Relaxed structures: TiSiO4

Films of TiSiO4 with (100) faces were cut to different thicknesses. Each has the bulk's composition, and bare surfaces. Indices refer to the conventional cell of the ordered crystal (P-421m). The in-plane lattice was held at the bulk's, and all atoms relaxed.

TiSiO4 (P-421m), relaxed in r2SCAN+D3(BJ)-ATM:
{"group": "P-42_1m", "cell": {"a": 4.36, "c": 5.684}, "sites": [["O", "4e", 0.187, 0.6869, 0.6486], ["O", "4e", 0.2011, 0.7011, 0.1092], ["Si", "2c", 0, 0.5, 0.8836], ["Ti", "2c", 0, 0.5, 0.3706]]}

The (100) surface of TiSiO4 (P-421m), 4.4 Å film, relaxed in HSE06:
12
Lattice="4.3626 0 0 0 5.6702 0 0 0 16.9409" pbc="T T F"
O 3.695 0.585 6.482
O 3.634 3.711 6.552
Ti 4.113 2.127 7.296
Si 4.188 4.999 7.529
O 0.959 0.593 8.101
O 0.862 3.687 8.184
O 3.043 1.983 8.756
O 3.14 5.078 8.84
Si 2.007 0.671 9.412
Ti 1.932 3.544 9.645
O 1.453 1.959 10.389
O 1.514 5.086 10.459

The (100) surface of TiSiO4 (P-421m), 4.4 Å film, relaxed in PBEsol:
12
Lattice="4.3697 0 0 0 5.6892 0 0 0 16.9409" pbc="T T F"
O 3.684 0.588 6.48
O 3.631 3.727 6.548
Ti 4.12 2.135 7.295
Si 4.197 5.018 7.527
O 0.972 0.598 8.084
O 0.874 3.699 8.175
O 3.059 1.99 8.766
O 3.157 5.092 8.857
Si 2.013 0.671 9.414
Ti 1.935 3.554 9.646
O 1.446 1.962 10.393
O 1.5 5.101 10.461

The (100) surface of TiSiO4 (P-421m), 4.4 Å film, relaxed in r2SCAN:
12
Lattice="4.3709 0 0 0 5.6852 0 0 0 16.9409" pbc="T T F"
O 3.692 0.581 6.481
O 3.628 3.728 6.555
Ti 4.123 2.133 7.293
Si 4.197 5.014 7.529
O 0.971 0.591 8.094
O 0.872 3.701 8.175
O 3.057 1.984 8.766
O 3.156 5.094 8.847
Si 2.012 0.671 9.412
Ti 1.938 3.552 9.648
O 1.443 1.958 10.386
O 1.507 5.104 10.46

The (100) surface of TiSiO4 (P-421m), 4.4 Å film, relaxed in r2SCAN+D3(BJ)-ATM:
12
Lattice="4.3594 0 0 0 5.6819 0 0 0 16.9409" pbc="T T F"
O 3.678 0.581 6.483
O 3.613 3.725 6.557
Ti 4.113 2.132 7.293
Si 4.187 5.011 7.529
O 0.972 0.591 8.09
O 0.875 3.699 8.17
O 3.054 1.983 8.771
O 3.152 5.091 8.851
Si 2.007 0.671 9.412
Ti 1.933 3.55 9.648
O 1.433 1.957 10.384
O 1.498 5.101 10.458

The (100) surface of TiSiO4 (P-421m), 6.6 Å film, relaxed in HSE06:
18
Lattice="4.3626 0 0 0 5.6702 0 0 0 19.1257" pbc="T T F"
O 3.884 0.578 6.464
O 3.708 3.686 6.561
Ti 4.229 2.132 7.301
Si 4.317 5.003 7.54
O 0.959 3.708 8.139
O 1.014 0.626 8.227
O 3.034 2.002 8.737
O 3.116 5.047 8.742
Si 2.181 0.653 9.563
Ti 2.181 3.519 9.563
O 1.328 2.002 10.389
O 1.246 5.047 10.384
O 3.349 0.626 10.899
O 3.403 3.708 10.986
Si 0.046 5.003 11.586
Ti 0.133 2.132 11.825
O 0.655 3.686 12.564
O 0.479 0.578 12.661

The (100) surface of TiSiO4 (P-421m), 6.6 Å film, relaxed in PBEsol:
18
Lattice="4.3697 0 0 0 5.6892 0 0 0 19.1257" pbc="T T F"
O 3.879 0.581 6.455
O 3.699 3.701 6.558
Ti 4.236 2.141 7.297
Si 4.326 5.021 7.534
O 0.976 3.724 8.121
O 1.025 0.634 8.212
O 3.05 2.004 8.74
O 3.131 5.061 8.752
Si 2.185 0.649 9.563
Ti 2.185 3.52 9.563
O 1.32 2.004 10.385
O 1.239 5.061 10.373
O 3.345 0.634 10.914
O 3.393 3.724 11.005
Si 0.044 5.021 11.592
Ti 0.134 2.141 11.829
O 0.671 3.701 12.567
O 0.491 0.581 12.67

The (100) surface of TiSiO4 (P-421m), 6.6 Å film, relaxed in r2SCAN:
18
Lattice="4.3709 0 0 0 5.6852 0 0 0 19.1257" pbc="T T F"
O 3.882 0.573 6.458
O 3.698 3.701 6.561
Ti 4.238 2.137 7.294
Si 4.322 5.017 7.536
O 0.967 3.725 8.127
O 1.022 0.628 8.219
O 3.048 2.002 8.741
O 3.13 5.064 8.746
Si 2.185 0.65 9.563
Ti 2.185 3.523 9.563
O 1.323 2.002 10.385
O 1.241 5.064 10.38
O 3.349 0.628 10.907
O 3.404 3.725 10.999
Si 0.049 5.017 11.589
Ti 0.133 2.137 11.831
O 0.672 3.701 12.565
O 0.489 0.573 12.668

The (100) surface of TiSiO4 (P-421m), 6.6 Å film, relaxed in r2SCAN+D3(BJ)-ATM:
18
Lattice="4.3594 0 0 0 5.6819 0 0 0 19.1257" pbc="T T F"
O 3.866 0.573 6.459
O 3.683 3.699 6.564
Ti 4.227 2.136 7.295
Si 4.311 5.014 7.537
O 0.969 3.723 8.123
O 1.023 0.628 8.216
O 3.044 2 8.746
O 3.125 5.061 8.751
Si 2.18 0.65 9.563
Ti 2.18 3.52 9.563
O 1.315 2 10.38
O 1.234 5.061 10.375
O 3.336 0.628 10.91
O 3.391 3.723 11.003
Si 0.048 5.014 11.589
Ti 0.132 2.136 11.831
O 0.676 3.699 12.562
O 0.493 0.573 12.666

The (100) surface of TiSiO4 (P-421m), 8.7 Å film, relaxed in HSE06:
24
Lattice="4.3626 0 0 0 5.6702 0 0 0 21.3105" pbc="T T F"
O 3.806 0.58 6.455
O 3.66 3.694 6.546
Ti 4.156 2.129 7.295
Si 4.241 5.001 7.524
O 0.896 3.699 8.143
O 0.949 0.611 8.207
O 2.995 2.001 8.723
O 3.061 5.049 8.74
Si 2.121 0.664 9.506
Ti 2.029 3.562 9.595
O 1.351 1.996 10.368
O 1.272 5.053 10.427
O 3.454 0.618 10.883
O 3.532 3.674 10.943
Ti 4.211 2.108 11.715
Si 4.302 5.006 11.804
O 0.879 0.621 12.571
O 0.813 3.669 12.587
O 3.13 5.059 13.103
O 3.077 1.971 13.168
Si 2.06 0.669 13.787
Ti 1.975 3.541 14.015
O 1.478 1.976 14.765
O 1.625 5.09 14.855

The (100) surface of TiSiO4 (P-421m), 8.7 Å film, relaxed in PBEsol:
24
Lattice="4.3697 0 0 0 5.6892 0 0 0 21.3105" pbc="T T F"
O 3.802 0.581 6.444
O 3.658 3.708 6.534
Ti 4.163 2.137 7.289
Si 4.25 5.017 7.515
O 0.906 3.71 8.129
O 0.957 0.615 8.195
O 3.008 2.008 8.723
O 3.071 5.056 8.742
Si 2.132 0.661 9.5
Ti 2.019 3.566 9.603
O 1.351 1.995 10.366
O 1.269 5.071 10.427
O 3.454 0.618 10.884
O 3.536 3.694 10.944
Ti 4.203 2.123 11.708
Si 4.317 5.028 11.81
O 0.886 0.633 12.568
O 0.824 3.682 12.587
O 3.142 5.074 13.116
O 3.091 1.979 13.182
Si 2.065 0.672 13.796
Ti 1.978 3.552 14.022
O 1.473 1.981 14.777
O 1.617 5.108 14.866

The (100) surface of TiSiO4 (P-421m), 8.7 Å film, relaxed in r2SCAN:
24
Lattice="4.3709 0 0 0 5.6852 0 0 0 21.3105" pbc="T T F"
O 3.807 0.574 6.446
O 3.654 3.709 6.54
Ti 4.166 2.134 7.286
Si 4.248 5.014 7.517
O 0.902 3.713 8.13
O 0.957 0.61 8.2
O 3.008 2.002 8.724
O 3.074 5.063 8.739
Si 2.129 0.662 9.5
Ti 2.028 3.567 9.597
O 1.353 1.993 10.364
O 1.272 5.07 10.426
O 3.457 0.615 10.885
O 3.538 3.692 10.947
Ti 4.213 2.118 11.713
Si 4.315 5.023 11.81
O 0.888 0.623 12.572
O 0.823 3.683 12.587
O 3.143 5.075 13.111
O 3.088 1.972 13.181
Si 2.062 0.671 13.793
Ti 1.98 3.551 14.025
O 1.468 1.976 14.771
O 1.621 5.111 14.865

The (100) surface of TiSiO4 (P-421m), 8.7 Å film, relaxed in r2SCAN+D3(BJ)-ATM:
24
Lattice="4.3594 0 0 0 5.6819 0 0 0 21.3105" pbc="T T F"
O 3.793 0.574 6.451
O 3.639 3.707 6.546
Ti 4.156 2.133 7.289
Si 4.237 5.011 7.521
O 0.904 3.712 8.129
O 0.958 0.61 8.201
O 3.004 2.002 8.73
O 3.068 5.059 8.745
Si 2.126 0.661 9.505
Ti 2.023 3.564 9.599
O 1.345 1.992 10.364
O 1.263 5.067 10.425
O 3.443 0.615 10.885
O 3.525 3.69 10.947
Ti 4.203 2.118 11.712
Si 4.305 5.021 11.805
O 0.889 0.623 12.566
O 0.824 3.68 12.58
O 3.137 5.072 13.109
O 3.084 1.97 13.182
Si 2.057 0.671 13.79
Ti 1.976 3.549 14.021
O 1.459 1.975 14.765
O 1.613 5.108 14.86

The (100) surface of TiSiO4 (P-421m), 10.9 Å film, relaxed in HSE06:
30
Lattice="4.3626 0 0 0 5.6702 0 0 0 23.4954" pbc="T T F"
O 3.871 0.581 6.462
O 3.715 3.693 6.554
Ti 4.217 2.132 7.303
Si 4.304 5.002 7.532
O 0.954 3.703 8.149
O 1.005 0.612 8.22
O 3.04 2.003 8.726
O 3.113 5.051 8.742
Si 2.18 0.662 9.521
Ti 2.115 3.555 9.596
O 1.384 1.993 10.369
O 1.313 5.053 10.435
O 3.491 0.628 10.878
O 3.553 3.666 10.934
Ti 0 2.086 11.748
Si 0 5.002 11.748
O 0.872 0.628 12.617
O 0.81 3.666 12.561
O 2.979 1.993 13.127
O 3.05 5.053 13.06
Ti 2.248 3.555 13.899
Si 2.183 0.662 13.974
O 1.322 2.003 14.769
O 1.249 5.051 14.754
O 3.358 0.612 15.276
O 3.409 3.703 15.346
Si 0.058 5.002 15.964
Ti 0.146 2.132 16.193
O 0.648 3.693 16.942
O 0.492 0.581 17.034

The (100) surface of TiSiO4 (P-421m), 10.9 Å film, relaxed in PBEsol:
30
Lattice="4.3697 0 0 0 5.6892 0 0 0 23.4954" pbc="T T F"
O 3.867 0.584 6.448
O 3.712 3.708 6.54
Ti 4.223 2.141 7.293
Si 4.312 5.019 7.52
O 0.965 3.717 8.132
O 1.013 0.617 8.205
O 3.052 2.01 8.722
O 3.124 5.059 8.743
Si 2.191 0.66 9.514
Ti 2.104 3.56 9.6
O 1.382 1.992 10.363
O 1.308 5.071 10.433
O 3.49 0.636 10.876
O 3.553 3.681 10.935
Ti 0 2.104 11.748
Si 0 5.024 11.748
O 0.879 0.636 12.619
O 0.817 3.681 12.56
O 2.988 1.992 13.132
O 3.062 5.071 13.063
Ti 2.266 3.56 13.896
Si 2.179 0.66 13.982
O 1.317 2.01 14.774
O 1.246 5.059 14.753
O 3.357 0.617 15.291
O 3.405 3.717 15.364
Si 0.058 5.019 15.976
Ti 0.147 2.141 16.202
O 0.503 0.584 17.048
O 0.658 3.708 16.955

The (100) surface of TiSiO4 (P-421m), 10.9 Å film, relaxed in r2SCAN:
30
Lattice="4.3709 0 0 0 5.6852 0 0 0 23.4954" pbc="T T F"
O 3.87 0.576 6.45
O 3.707 3.709 6.546
Ti 4.225 2.138 7.29
Si 4.309 5.015 7.523
O 0.958 3.719 8.134
O 1.01 0.612 8.211
O 3.051 2.004 8.723
O 3.124 5.065 8.738
Si 2.187 0.661 9.514
Ti 2.113 3.561 9.594
O 1.384 1.991 10.362
O 1.31 5.07 10.433
O 3.492 0.629 10.876
O 3.556 3.681 10.935
Ti 0 2.097 11.748
Si 0 5.019 11.748
O 0.878 0.629 12.619
O 0.815 3.681 12.561
O 2.987 1.991 13.133
O 3.061 5.07 13.062
Ti 2.258 3.561 13.901
Si 2.184 0.661 13.981
O 1.32 2.004 14.773
O 1.247 5.065 14.757
O 3.361 0.612 15.285
O 3.413 3.719 15.362
Si 0.062 5.015 15.973
Ti 0.146 2.138 16.205
O 0.664 3.709 16.95
O 0.501 0.576 17.046

The (100) surface of TiSiO4 (P-421m), 10.9 Å film, relaxed in r2SCAN+D3(BJ)-ATM:
30
Lattice="4.3594 0 0 0 5.6819 0 0 0 23.4954" pbc="T T F"
O 3.857 0.576 6.455
O 3.692 3.707 6.553
Ti 4.215 2.137 7.295
Si 4.298 5.013 7.527
O 0.96 3.717 8.134
O 1.011 0.612 8.214
O 3.047 2.004 8.73
O 3.119 5.062 8.746
Si 2.183 0.659 9.52
Ti 2.107 3.558 9.597
O 1.378 1.989 10.363
O 1.303 5.067 10.434
O 3.48 0.629 10.879
O 3.544 3.68 10.937
Ti 0 2.097 11.748
Si 0 5.017 11.748
O 0.879 0.629 12.616
O 0.815 3.68 12.558
O 2.982 1.989 13.132
O 3.057 5.067 13.061
Ti 2.252 3.558 13.898
Si 2.177 0.659 13.975
O 1.24 5.062 14.75
O 1.312 2.004 14.765
O 3.348 0.612 15.282
O 3.4 3.717 15.361
Si 0.062 5.013 15.968
Ti 0.144 2.137 16.2
O 0.667 3.707 16.943
O 0.503 0.576 17.04
